Crystal record: ZrTiN2O (Cc)

The starting structure is that of Zr2N2O (Cc), with 1/2 of the Zr replaced by Ti in one ordered arrangement.

The DFT code relaxed the cell in PBE, with the DFT code's soft PAW datasets, plane waves to 420 eV, Gaussian smearing of 0.02 eV. That geometry also served for r2SCAN+rVV10. A copy was also relaxed with the machine-learned potential MACE-MPA-0.

Computing times, on virtual CPUs of a shared Intel Xeon (Granite Rapids) server
Method | k-points | One run
PBE | 6×6×5 | 83 s on 1 CPU
r2SCAN+rVV10 | 6×6×5 | 73 s on 1 CPU
MACE-MPA-0 | n/a | under 1 s on 1 CPU
One run is the wall time to compute the 10-atom cell from scratch, at fixed geometry with those k-points, plus any analysis of its bands, orbitals and charges, which differs between methods.

In PBE, the conduction edge lies off the points of symmetry and was only roughly located, which at times puts the electron mass 10% or more off. In PBE, the valence edge lies off the points of symmetry and was only roughly located, which at times puts the hole mass 10% or more off.

The crystal is monoclinic, Cc (No. 9), with a = 9.089 Å, b = 5.415 Å, c = 5.755 Å, β = 123.6°. Its sites are N 4a (0.475, 0.453, 0.225), 4a (0.150, 0.375, 0.245); O 4a (0.350, 0.071, 0.776); Ti 4a (0.409, 0.275, 0.428); Zr 4a (0.117, 0.731, 0.076). Zr has 4 N at 2.10 to 2.41 and 2 O at 2.07 to 2.23 Å; Ti has 4 N at 1.85 to 2.09 and 1 O at 2.01 Å.

At 0 K, PBE finds no imaginary vibration at the zone centre.

Property | Method and value
Band gap (eV) | PBE gives 1.66, r2SCAN+rVV10 gives 1.96
Formation energy (eV/atom) | PBE gives −1.948, MACE-MPA-0 gives −2.017
Volume per atom (Å³) | PBE gives 11.79, MACE-MPA-0 gives 11.95
Bulk modulus (GPa) | PBE gives 185, MACE-MPA-0 gives 170
Harmonic-mean electron mass (m_e) | PBE gives 1.329, r2SCAN+rVV10 gives 1.338
Harmonic-mean hole mass (m_e) | PBE gives 1.79, r2SCAN+rVV10 gives 1.78
Shear modulus (GPa) | PBE gives 86, MACE-MPA-0 gives 75
Debye temperature from elasticity (K) | PBE gives 595, MACE-MPA-0 gives 558
Highest TO phonon at Γ (cm⁻¹) | PBE gives 796, MACE-MPA-0 gives 737

In PBE the gap is indirect; the valence edge is mainly N p; the conduction edge is mainly Ti d and Zr d.